Relaxed structures: GaAs

In GaAs, one Ga atom in 18 was replaced by Si or Fe. All runs used one cell of 36 atoms, in which the atoms and the lattice relaxed.

GaAs (P3m1), relaxed in PBEsol (GPAW):
{"group": "P3m1", "cell": {"a": 4.011, "c": 6.602}, "sites": [["As", "1b", "1/3", "2/3", 0.6258], ["As", "1c", "2/3", "1/3", 0.126], ["Ga", "1b", "1/3", "2/3", 0.0001], ["Ga", "1c", "2/3", "1/3", 0.5001]]}

Si substituting for Ga in GaAs (P3m1), 1 in 18, relaxed in PBEsol (GPAW):
{"group": "R3m", "cell": {"a": 12.085, "c": 19.729}, "sites": [["As", "3a", 0, 0, 0.0139], ["As", "3a", 0, 0, 0.3477], ["As", "3a", 0, 0, 0.6762], ["As", "9b", 0.2188, 0.1094, 0.5155], ["As", "9b", 0.2207, 0.1104, 0.8455], ["As", "9b", 0.2216, 0.1108, 0.1811], ["As", "18c", 0.0002, 0.3324, 0.0143], ["Ga", "3a", 0, 0, 0.2227], ["Ga", "3a", 0, 0, 0.8889], ["Ga", "9b", 0.2212, 0.1106, 0.3889], ["Ga", "9b", 0.2215, 0.1107, 0.056], ["Ga", "9b", 0.2219, 0.4438, 0.3864], ["Ga", "18c", 0.0025, 0.3353, 0.5558], ["Si", "3a", 0, 0, 0.5542]]}

Fe substituting for Ga in GaAs (P3m1), 1 in 18, spin-polarized, relaxed in PBEsol (GPAW):
{"group": "R3m", "cell": {"a": 12.009, "c": 19.782}, "sites": [["As", "3a", 0, 0, 0.014], ["As", "3a", 0, 0, 0.342], ["As", "3a", 0, 0, 0.6802], ["As", "9b", 0.2146, 0.1073, 0.1817], ["As", "9b", 0.2218, 0.1109, 0.8466], ["As", "9b", 0.222, 0.4441, 0.1802], ["As", "18c", 0, 0.3338, 0.6802], ["Fe", "3a", 0, 0, 0.222], ["Ga", "3a", 0, 0, 0.5557], ["Ga", "3a", 0, 0, 0.8893], ["Ga", "9b", 0.22, 0.11, 0.3888], ["Ga", "9b", 0.2221, 0.4441, 0.3885], ["Ga", "9b", 0.2221, 0.4442, 0.7235], ["Ga", "18c", 0.0015, 0.3338, 0.8886]]}
